Ta3Nb5W6 (Amm2)

This crystal was modelled from Ta4W3 (I4/mmm) by replacing 62.5% of the Ta by Nb in an ordered pattern.

Structure relaxed by r2SCAN in the program VASP. Relaxed separately: PBEsol (Quantum ESPRESSO) and the machine-learned potential PET-MAD-S 1.6.

Computing times, on virtual CPUs of a shared Intel Xeon server
Method | k-points | One run
r2SCAN (VASP) | 7×7×7 | not given
r2SCAN (GPAW) | 7×7×7 | 31 min on 8 CPUs
PBEsol (Quantum ESPRESSO) | 7×7×7 | not given
PET-MAD-S 1.6 | n/a | under 1 s on 1 CPU
One run is the wall time to compute the 14-atom cell from scratch, at fixed geometry with those k-points, plus any analysis of its bands, orbitals and charges, which differs between methods.

The density of states is a broadened average over interpolated bands, and can be 20% or more from the value at the Fermi level itself.

Property | r2SCAN | PBEsol | PET-MAD-S 1.6
Formation energy (eV/atom) | −0.051 | −0.058 | −0.038
Volume per atom (Å³) | 17.00 | 16.60 | 17.13
Bulk modulus (GPa) | n/a | n/a | 161
Density of states within 0.4 eV of E_F (states/eV per atom) | 0.80 | 0.79 | n/a

It has no band gap in r2SCAN, and the states at the Fermi level are mainly W d and Nb d.

At 0 K, PET-MAD-S 1.6 finds no imaginary vibration in a supercell of 56 atoms.

The crystal is orthorhombic, Amm2 (No. 38), with a = 4.558 Å, b = 4.559 Å, c = 22.911 Å. Its sites are Nb 2a (0, 0, 0.8548), 2b (1/2, 0, 0.3548), 2a (0, 0, 0.1447), 2a (0, 0, 0.5701), 2b (1/2, 0, 0.0701); Ta 2b (1/2, 0, 0.6451), 2b (1/2, 0, 0.9300), 2a (0, 0, 0.4300); W 2a (0, 0, 0.0001), 2b (1/2, 0, 0.5005), 2a (0, 0, 0.7164), 2b (1/2, 0, 0.2164), 2b (1/2, 0, 0.7834), 2a (0, 0, 0.2838).